Relaxed structures: ScP

Hydrostatic pressure was applied to ScP. The atoms and the lattice relaxed at each pressure.

ScP (Fm-3m), at 12 GPa, relaxed in PBEsol (GPAW):
{"group": "Fm-3m", "cell": {"a": 5.086}, "sites": [["P", "4b", 0, 0, 0.5], ["Sc", "4a", 0, 0, 0]]}
